Magnetic moments of Gd2NCl3 (Pbcn)

The starting structure is Materials Project mp-28279.

Method
VASP relaxed the atoms and the lattice in PBE+U, with PBE PAW potentials (N, Cl, Gd), a 520 eV cutoff, Gaussian smearing of 0.05 eV, U = 6 eV on Gd f and 2×4×4 k-points along the computed cell's own vectors. The spins are collinear and spin–orbit coupling is left out, so no moment has an orbital part. An atom's moment is the part within a sphere round it, so the atoms' moments needn't add up to the cell's. In a test, a search of spin orders like the one below ended with antiparallel spins for three in four known antiferromagnets, and with parallel ones for seven in eight ferromagnets.

Computing times, on virtual CPUs of a shared server
Method | k-points | Work | Runs | Total CPU time
PBE+U (VASP) | 2×4×4 | 1 cell of 24 atoms, relaxed | 6 | 33 h
A total includes any relaxation, mostly from another method's geometry, and further runs for band edges, spin states, other properties or references, whose cells and meshes can differ.

The PBE+U formation energy is against the pure elements, each relaxed by the same method. It includes the fitted corrections of Wang et al. (2021) that the Materials Project uses: −0.361 eV for each N and −0.614 eV for each Cl. In a test on known compounds, such values lay typically 0.05 eV per atom from measured enthalpies, and over 0.18 in one case of ten. It doesn't show whether the crystal is stable against other compounds.

Structure
The crystal is orthorhombic (Pbcn). Its 24-atom cell in JSON:
{"lattice_angstrom": [[13.1765, 0.0, 0.0], [0.0, 6.7872, 0.0], [0.0, 0.0, 6.1945]], "species": ["N", "N", "N", "N", "Cl", "Cl", "Cl", "Cl", "Cl", "Cl", "Cl", "Cl", "Cl", "Cl", "Cl", "Cl", "Gd", "Gd", "Gd", "Gd", "Gd", "Gd", "Gd", "Gd"], "fractional": [[0.5, 0.5102, 0.75], [0.0, 0.9898, 0.25], [0.5, 0.4898, 0.25], [0.0, 0.0102, 0.75], [0.7784, 0.1333, 0.1129], [0.7216, 0.3667, 0.6129], [0.2216, 0.1333, 0.3871], [0.2784, 0.3667, 0.8871], [0.0, 0.5033, 0.75], [0.5, 0.9967, 0.25], [0.0, 0.4967, 0.25], [0.5, 0.0033, 0.75], [0.7216, 0.6333, 0.1129], [0.7784, 0.8667, 0.6129], [0.2784, 0.6333, 0.3871], [0.2216, 0.8667, 0.8871], [0.5918, 0.3281, 0.9926], [0.9082, 0.1719, 0.4926], [0.4082, 0.3281, 0.5074], [0.0918, 0.1719, 0.0074], [0.4082, 0.6719, 0.0074], [0.0918, 0.8281, 0.5074], [0.5918, 0.6719, 0.4926], [0.9082, 0.8281, 0.9926]]}

Spin moments in μB, in the same order of atoms:
PBE+U: 0.00 0.00 0.00 0.00 0.00 0.00 0.00 0.00 0.00 0.00 0.00 0.00 0.00 0.00 0.00 0.00 6.86 6.86 −6.86 −6.86 6.86 6.86 −6.86 −6.86

Results
Net spin moment of the 24-atom cell: PBE+U gives 0.00 μB
Formation energy: PBE+U gives −2.476 eV/atom
Volume: PBE+U gives 23.08 Å³ per atom

In PBE+U the state given has antiparallel spins that cancel, and a gap at the computed k-points. Its spins started with sizes of 7 μB on Gd. The crystal was first relaxed from a start with parallel spins, and two other patterns of signs were then tried at that geometry. The lower lay 2 meV per atom of Gd below the first state, so it was relaxed in its turn and is the one given. The first had parallel spins, with a net moment of 56.00 μB for this cell. So small a difference leaves the true order open. The relaxation kept the symmetry of the atoms and their starting spins. Any distortions of under 0.02 Å were then averaged out.

Experiment
The measured lattice constant c is 6.1403 Å (Schwanitz-Schüller and Simon, 1985), while PBE+U gives 6.195 Å. The measured lattice constant b is 6.731 Å (Schwanitz-Schüller and Simon, 1985), while PBE+U gives 6.787 Å. The measured lattice constant a is 13.017 Å (Schwanitz-Schüller and Simon, 1985), while PBE+U gives 13.176 Å.